Computed properties of Li3WCl6 (Fm-3m)

Li3WCl6 was built from Li3WF6 (Fm-3m; itself made from Na3MoF6 by substitution) by replacing F by Cl.

Method
VASP relaxed the cell in PBEsol, with PBE PAW potentials (Li_sv, Cl, W_sv), a 520 eV cutoff, Gaussian smearing of 0.1 eV. That geometry also served for LAK (VASP). A copy was also relaxed with the machine-learned potential PET-MAD-S 1.6.

Computing times, on virtual CPUs of a shared server
Method | k-points | One run
PBEsol (VASP) | 7×7×7 | 2.3 min on 1 CPU
LAK (VASP) | 7×7×7 | 6.8 min on 1 CPU
PET-MAD-S 1.6 | n/a | under 1 s on 1 CPU
One run is the wall time to compute the 10-atom cell from scratch, at fixed geometry with those k-points, plus any analysis of its bands, orbitals and charges, which differs between methods.

A machine-learned potential finds that this structure, once disturbed, distorts and gains at least 224 meV per atom. The density of states is a broadened average over interpolated bands, and can be 20% or more from the value at the Fermi level itself.

Structure
The crystal is cubic (Fm-3m). Its primitive cell in extended XYZ format, in Å:
10
Lattice="0 4.7872 4.7872 4.7872 0 4.7872 4.7872 4.7872 0" pbc="T T T"
Li 2.394 2.394 2.394
Li 7.181 7.181 7.181
Li 4.787 4.787 4.787
Cl 4.787 4.787 2.368
Cl 7.206 4.787 4.787
Cl 4.787 4.787 7.206
Cl 4.787 2.368 4.787
Cl 4.787 7.206 4.787
Cl 2.368 4.787 4.787
W 0 0 0

Stability
At 0 K, PET-MAD-S 1.6 finds it unstable, with imaginary vibration at the zone centre (down to 195i cm⁻¹).

Properties
Property | Method and value
Formation energy (eV/atom) | PBEsol gives −1.059, PET-MAD-S 1.6 gives −1.205
Volume per atom (Å³) | PBEsol gives 21.94, PET-MAD-S 1.6 gives 22.76
Density of states at E_F (states/eV per atom) | PBEsol gives 0.87, LAK gives 0.95

It has no band gap in PBEsol, and the states at the Fermi level are mainly W d.